Relaxed structures: In2AlGaPAs3

In In2AlGaPAs3, every P atom was replaced by N or Sb. Each began in the structure of In2AlGaPAs3, and the atoms and the lattice relaxed within its symmetry.

In2AlGaPAs3 (R3m), relaxed in PBE (VASP):
{"group": "R3m", "cell": {"a": 4.168, "c": 41.086}, "sites": [["Al", "3a", 0, 0, 0.5643], ["As", "3a", 0, 0, 0.0016], ["As", "3a", 0, 0, 0.5041], ["As", "3a", 0, 0, 0.7478], ["Ga", "3a", 0, 0, 0.0619], ["In", "3a", 0, 0, 0.3102], ["In", "3a", 0, 0, 0.8128], ["P", "3a", 0, 0, 0.2472]]}

In2AlGaNAs3 (R3m), unstable to distortion according to a learned potential, relaxed in PBE (VASP):
{"group": "R3m", "cell": {"a": 3.99, "c": 40.067}, "sites": [["Al", "3a", 0, 0, 0.4294], ["As", "3a", 0, 0, 0.0017], ["As", "3a", 0, 0, 0.252], ["As", "3a", 0, 0, 0.4908], ["Ga", "3a", 0, 0, 0.9403], ["In", "3a", 0, 0, 0.1857], ["In", "3a", 0, 0, 0.6977], ["N", "3a", 0, 0, 0.7524]]}
